Relaxed structures: Ru2CoNi2Al3

Superlattices of Ru2CoNi2Al3 and Pt2CoNi2Al3 were built with (0001) interfaces. Each has n planes of Ru and then n of Pt, and n was varied. Indices refer to the conventional cell of the ordered crystal (R3m). On the cubic axes of the simpler crystal in which Al and Co aren't told apart, (0001) is of the type {111}. Each stands free: its atoms and lattice relaxed, so the two kinds of layer share one in-plane lattice. The two pure crystals are given unstrained, in the same structure.

RuPtCoNi2Al3 (R3m), 2 + 2 superlattice, spin-polarized, unstable to distortion according to a learned potential, relaxed in PBEsol:
{"group": "R3m", "cell": {"a": 4.122, "c": 40.68}, "sites": [["Al", "3a", 0, 0, 0.0632], ["Al", "3a", 0, 0, 0.1873], ["Al", "3a", 0, 0, 0.312], ["Al", "3a", 0, 0, 0.5647], ["Al", "3a", 0, 0, 0.6872], ["Al", "3a", 0, 0, 0.8104], ["Co", "3a", 0, 0, 0.4359], ["Co", "3a", 0, 0, 0.9394], ["Ni", "3a", 0, 0, 0.0005], ["Ni", "3a", 0, 0, 0.2506], ["Ni", "3a", 0, 0, 0.5003], ["Ni", "3a", 0, 0, 0.7478], ["Pt", "3a", 0, 0, 0.1256], ["Pt", "3a", 0, 0, 0.8753], ["Ru", "3a", 0, 0, 0.375], ["Ru", "3a", 0, 0, 0.6247]]}
